Relaxed structures: Cr2Tl

A uniaxial stress strained Cr2Tl along [001]. Positive strain is tensile. The atoms and the rest of the lattice relaxed, so that the only stress is the imposed one.

Cr2Tl (I4/mmm), +0.5% uniaxial strain along [001], relaxed in PBEsol (VASP):
{"group": "I4/mmm", "cell": {"a": 3.027, "c": 9.588}, "sites": [["Cr", "4e", 0, 0, 0.3042], ["Tl", "2a", 0, 0, 0]]}

Cr2Tl (I4/mmm), +1% uniaxial strain along [001], relaxed in PBEsol (VASP):
{"group": "I4/mmm", "cell": {"a": 3.022, "c": 9.635}, "sites": [["Cr", "4e", 0, 0, 0.3042], ["Tl", "2a", 0, 0, 0]]}

Cr2Tl (I4/mmm), +1.5% uniaxial strain along [001], relaxed in PBEsol (VASP):
{"group": "I4/mmm", "cell": {"a": 3.016, "c": 9.683}, "sites": [["Cr", "4e", 0, 0, 0.304], ["Tl", "2a", 0, 0, 0]]}

Cr2Tl (I4/mmm), +1.5% uniaxial strain along [001], other dimensions held, relaxed in PBEsol (VASP):
{"group": "I4/mmm", "cell": {"a": 3.032, "c": 9.683}, "sites": [["Cr", "4e", 0, 0, 0.3039], ["Tl", "2a", 0, 0, 0]]}
